Crystal record: SrMg2PtPb (I4mm)

This crystal was built from SrMg2PtSn (I4mm) by replacing Sn by Pb. Relaxed with PBEsol (GPAW) in place of PBEsol (our DFT code), this cell has proportions that differ by 3%, so its geometry is uncertain.

Method
We optimised the atoms and lattice with plane-wave r2SCAN in our DFT code, keeping the symmetry. For comparison we relaxed it with the hybrid HSE06 (our DFT code), PBEsol (our DFT code) and the machine-learned potential MACE-MPA-0.

Computing times, on virtual CPUs of a shared AMD EPYC server
Method | k-points | One run
r2SCAN (our DFT code) | 9×9×9 | 62 s on 1 CPU
PBEsol (our DFT code) | 9×9×9 | 41 s on 1 CPU
r2SCAN+SOC (our DFT code) | 9×9×9 | 66 s on 2 CPUs
HSE06 (our DFT code) | 7×7×7 | 51 s on 4 CPUs
MACE-MPA-0 | n/a | under 1 s on 1 CPU
One run is the wall time to compute the 5-atom cell from scratch, at fixed geometry with those k-points, plus any analysis of its bands, orbitals and charges, which differs between methods.

HSE06 tends to make a metal's bands too wide and its moments too large, so a GGA is often nearer to measurement. The density of states is a broadened average over interpolated bands, and can be 20% or more from the value at the Fermi level itself.

Structure
The crystal is tetragonal (I4mm). Its primitive cell in POSCAR format:
SrMg2PtPb
1.0
-2.2765 2.2765 6.0967
2.2765 2.2765 6.0967
0 4.553 0
Mg Sr Pb Pt
2 1 1 1
Direct
0.2343 0.2343 0.2657
0.7343 0.7343 0.7657
0.0008 0.0008 0.9992
0.3926 0.3926 0.6074
0.6184 0.6184 0.3816

Properties
Formation energy (eV/atom): r2SCAN gives −0.611, HSE06 gives −0.593, PBEsol gives −0.513, MACE-MPA-0 gives −0.551
Volume per atom (Å³): r2SCAN gives 25.28, HSE06 gives 25.48, PBEsol gives 24.76, MACE-MPA-0 gives 25.95
Bulk modulus (GPa): HSE06 gives 50, MACE-MPA-0 gives 40
Density of states at E_F (states/eV per atom): r2SCAN gives 0.57, HSE06 gives 0.52, PBEsol gives 0.60
Shear modulus (GPa): HSE06 gives 13, MACE-MPA-0 gives 16
Debye temperature from elasticity (K): HSE06 gives 158, MACE-MPA-0 gives 173
Highest phonon at Γ (cm⁻¹): r2SCAN gives 258, HSE06 gives 253, PBEsol gives 267, MACE-MPA-0 gives 243

It has no band gap in r2SCAN. It has none in HSE06 either.

Stability
At 0 K, r2SCAN finds no imaginary vibration at the zone centre, though PBEsol finds almost no stiffness against one strain.